Relaxed structures: BaNb4O6

The amount of Pb in BaNb4O6 was varied, by putting it in place of one Nb atom (5-fold site) in cells of 44, 22 and 11 atoms. In each cell the atoms and the lattice relaxed.

Pb substituting for Nb (5-fold site) in BaNb4O6 (P4/mmm), 6.25% Pb, relaxed in r2SCAN (our DFT code):
{"group": "I4mm", "cell": {"a": 8.468, "c": 16.4}, "sites": [["Ba", "8c", 0.249, 0.249, 0.7502], ["Nb", "2a", 0, 0, 0.1214], ["Nb", "2a", 0, 0, 0.6234], ["Nb", "2a", 0, 0, 0.8778], ["Nb", "4b", 0, 0.5, 0.123], ["Nb", "4b", 0, 0.5, 0.3767], ["Nb", "8d", 0, 0.2518, 0.0003], ["Nb", "8d", 0, 0.2564, 0.5018], ["O", "2a", 0, 0, 0.2479], ["O", "2a", 0, 0, 0.7499], ["O", "4b", 0, 0.5, 0.2497], ["O", "8c", 0.2496, 0.2496, 0.499], ["O", "8d", 0, 0.2479, 0.8722], ["O", "8d", 0, 0.2492, 0.6294], ["O", "8d", 0, 0.2495, 0.1284], ["O", "8d", 0, 0.269, 0.3693], ["Pb", "2a", 0, 0, 0.3785]]}

Pb substituting for Nb (5-fold site) in BaNb4O6 (P4/mmm), 6.25% Pb, relaxed in PBEsol (our DFT code):
{"group": "I4mm", "cell": {"a": 8.417, "c": 16.279}, "sites": [["Ba", "8c", 0.2493, 0.2493, 0.7498], ["Nb", "2a", 0, 0, 0.1227], ["Nb", "2a", 0, 0, 0.624], ["Nb", "2a", 0, 0, 0.8772], ["Nb", "4b", 0, 0.5, 0.1237], ["Nb", "4b", 0, 0.5, 0.3766], ["Nb", "8d", 0, 0.2512, 0.0003], ["Nb", "8d", 0, 0.2559, 0.5014], ["O", "2a", 0, 0, 0.248], ["O", "2a", 0, 0, 0.75], ["O", "4b", 0, 0.5, 0.2498], ["O", "8c", 0.2498, 0.2498, 0.4992], ["O", "8d", 0, 0.2481, 0.8719], ["O", "8d", 0, 0.2494, 0.6295], ["O", "8d", 0, 0.2495, 0.1289], ["O", "8d", 0, 0.2685, 0.3685], ["Pb", "2a", 0, 0, 0.3802]]}

Pb substituting for Nb (5-fold site) in BaNb4O6 (P4/mmm), 6.25% Pb, relaxed in r2SCAN+SOC (our DFT code):
{"group": "I4mm", "cell": {"a": 8.468, "c": 16.389}, "sites": [["Ba", "8c", 0.2491, 0.2491, 0.7503], ["Nb", "2a", 0, 0, 0.1216], ["Nb", "2a", 0, 0, 0.6234], ["Nb", "2a", 0, 0, 0.8778], ["Nb", "4b", 0, 0.5, 0.123], ["Nb", "4b", 0, 0.5, 0.3767], ["Nb", "8d", 0, 0.2516, 0.0003], ["Nb", "8d", 0, 0.2562, 0.5016], ["O", "2a", 0, 0, 0.2487], ["O", "2a", 0, 0, 0.7499], ["O", "4b", 0, 0.5, 0.2496], ["O", "8c", 0.2496, 0.2496, 0.499], ["O", "8d", 0, 0.2479, 0.8721], ["O", "8d", 0, 0.2492, 0.6293], ["O", "8d", 0, 0.2496, 0.1285], ["O", "8d", 0, 0.269, 0.3691], ["Pb", "2a", 0, 0, 0.3791]]}

Pb substituting for Nb (5-fold site) in BaNb4O6 (P4/mmm), 6.25% Pb, relaxed in HSE06 (our DFT code):
{"group": "I4mm", "cell": {"a": 8.422, "c": 16.339}, "sites": [["Ba", "8c", 0.2485, 0.2485, 0.7508], ["Nb", "2a", 0, 0, 0.1207], ["Nb", "2a", 0, 0, 0.623], ["Nb", "2a", 0, 0, 0.8786], ["Nb", "4b", 0, 0.5, 0.1226], ["Nb", "4b", 0, 0.5, 0.377], ["Nb", "8d", 0, 0.2522, 0.0005], ["Nb", "8d", 0, 0.2558, 0.5014], ["O", "2a", 0, 0, 0.2497], ["O", "2a", 0, 0, 0.7495], ["O", "4b", 0, 0.5, 0.2496], ["O", "8c", 0.2497, 0.2497, 0.499], ["O", "8d", 0, 0.248, 0.8725], ["O", "8d", 0, 0.2488, 0.6289], ["O", "8d", 0, 0.25, 0.1282], ["O", "8d", 0, 0.2687, 0.3691], ["Pb", "2a", 0, 0, 0.3785]]}

Pb substituting for Nb (5-fold site) in BaNb4O6 (P4/mmm), 12.5% Pb, relaxed in r2SCAN (our DFT code):
{"group": "I4mm", "cell": {"a": 6.054, "c": 16.484}, "sites": [["Ba", "4b", 0, 0.5, 0.0013], ["Nb", "2a", 0, 0, 0.3721], ["Nb", "2a", 0, 0, 0.6257], ["Nb", "2a", 0, 0, 0.8715], ["Nb", "8c", 0.2411, 0.2411, 0.7521], ["O", "2a", 0, 0, 0.4982], ["O", "2a", 0, 0, 0.995], ["O", "4b", 0, 0.5, 0.2481], ["O", "8c", 0.2309, 0.2309, 0.6221], ["O", "8c", 0.2486, 0.2486, 0.3788], ["Pb", "2a", 0, 0, 0.1264]]}

Pb substituting for Nb (5-fold site) in BaNb4O6 (P4/mmm), 12.5% Pb, relaxed in PBEsol (our DFT code):
{"group": "I4mm", "cell": {"a": 6.014, "c": 16.272}, "sites": [["Ba", "4b", 0, 0.5, 0.0009], ["Nb", "2a", 0, 0, 0.3737], ["Nb", "2a", 0, 0, 0.6267], ["Nb", "2a", 0, 0, 0.8729], ["Nb", "8c", 0.242, 0.242, 0.7515], ["O", "2a", 0, 0, 0.498], ["O", "2a", 0, 0, 0.9976], ["O", "4b", 0, 0.5, 0.2482], ["O", "8c", 0.2322, 0.2322, 0.62], ["O", "8c", 0.2492, 0.2492, 0.3793], ["Pb", "2a", 0, 0, 0.1297]]}

Pb substituting for Nb (5-fold site) in BaNb4O6 (P4/mmm), 12.5% Pb, relaxed in r2SCAN+SOC (our DFT code):
{"group": "I4mm", "cell": {"a": 6.053, "c": 16.429}, "sites": [["Ba", "4b", 0, 0.5, 0.0015], ["Nb", "2a", 0, 0, 0.3725], ["Nb", "2a", 0, 0, 0.6259], ["Nb", "2a", 0, 0, 0.8719], ["Nb", "8c", 0.2413, 0.2413, 0.7519], ["O", "2a", 0, 0, 0.498], ["O", "2a", 0, 0, 0.9967], ["O", "4b", 0, 0.5, 0.2479], ["O", "8c", 0.2313, 0.2313, 0.6213], ["O", "8c", 0.2488, 0.2488, 0.379], ["Pb", "2a", 0, 0, 0.1276]]}

Pb substituting for Nb (5-fold site) in BaNb4O6 (P4/mmm), 12.5% Pb, relaxed in HSE06 (our DFT code):
{"group": "I4mm", "cell": {"a": 6.026, "c": 16.552}, "sites": [["Ba", "4b", 0, 0.5, 0.0011], ["Nb", "2a", 0, 0, 0.3706], ["Nb", "2a", 0, 0, 0.6244], ["Nb", "2a", 0, 0, 0.8704], ["Nb", "8c", 0.2414, 0.2414, 0.7527], ["O", "2a", 0, 0, 0.4991], ["O", "2a", 0, 0, 0.9924], ["O", "4b", 0, 0.5, 0.2485], ["O", "8c", 0.2299, 0.2299, 0.6241], ["O", "8c", 0.2481, 0.2481, 0.3781], ["Pb", "2a", 0, 0, 0.1242]]}

Pb substituting for Nb (5-fold site) in BaNb4O6 (P4/mmm), 25% Pb, relaxed in r2SCAN (our DFT code):
11
Lattice="4.3106 0 0 0 4.3106 0 0 0 8.3563" pbc="T T T"
Ba 0 0 0.048
O 2.155 0 2.06
O 0 2.155 2.06
Pb 2.155 2.155 2.089
O 0 0 4.158
Nb 2.155 0 4.247
Nb 0 2.155 4.247
Nb 2.155 2.155 6.198
O 2.155 0 6.312
O 0 2.155 6.312
O 2.155 2.155 8.228

Pb substituting for Nb (5-fold site) in BaNb4O6 (P4/mmm), 25% Pb, relaxed in PBEsol (our DFT code):
11
Lattice="4.2858 0 0 0 4.2858 0 0 0 8.3145" pbc="T T T"
Ba 0 0 0.04
O 2.143 0 2.043
O 0 2.143 2.043
Pb 2.143 2.143 2.102
O 0 0 4.143
Nb 2.143 0 4.219
Nb 0 2.143 4.219
Nb 2.143 2.143 6.177
O 2.143 0 6.282
O 0 2.143 6.282
O 2.143 2.143 8.182

Pb substituting for Nb (5-fold site) in BaNb4O6 (P4/mmm), 25% Pb, relaxed in r2SCAN+SOC (our DFT code):
11
Lattice="4.3097 0 0 0 4.3097 0 0 0 8.3468" pbc="T T T"
Ba 0 0 0.053
O 2.155 0 2.053
O 0 2.155 2.053
Pb 2.155 2.155 2.096
O 0 0 4.151
Nb 2.155 0 4.239
Nb 0 2.155 4.239
Nb 2.155 2.155 6.193
O 2.155 0 6.305
O 0 2.155 6.305
O 2.155 2.155 8.222

Pb substituting for Nb (5-fold site) in BaNb4O6 (P4/mmm), 25% Pb, relaxed in HSE06 (our DFT code):
11
Lattice="4.2855 0 0 0 4.2855 0 0 0 8.3379" pbc="T T T"
Ba 0 0 0.055
O 2.143 0 2.055
O 0 2.143 2.055
Pb 2.143 2.143 2.084
O 0 0 4.148
Nb 2.143 0 4.242
Nb 0 2.143 4.242
Nb 2.143 2.143 6.182
O 2.143 0 6.291
O 0 2.143 6.291
O 2.143 2.143 8.215

Pb substituting for Nb (5-fold site) in BaNb4O6 (P4/mmm), 25% Pb, relaxed in LDA (SIESTA):
11
Lattice="4.2704 0 0 0 4.2704 0 0 0 8.2528" pbc="T T T"
Ba 0 0 0.055
O 2.135 0 2.015
O 0 2.135 2.015
Pb 2.135 2.135 2.106
O 0 0 4.105
Nb 2.135 0 4.182
Nb 0 2.135 4.182
Nb 2.135 2.135 6.136
O 2.135 0 6.237
O 0 2.135 6.237
O 2.135 2.135 8.12
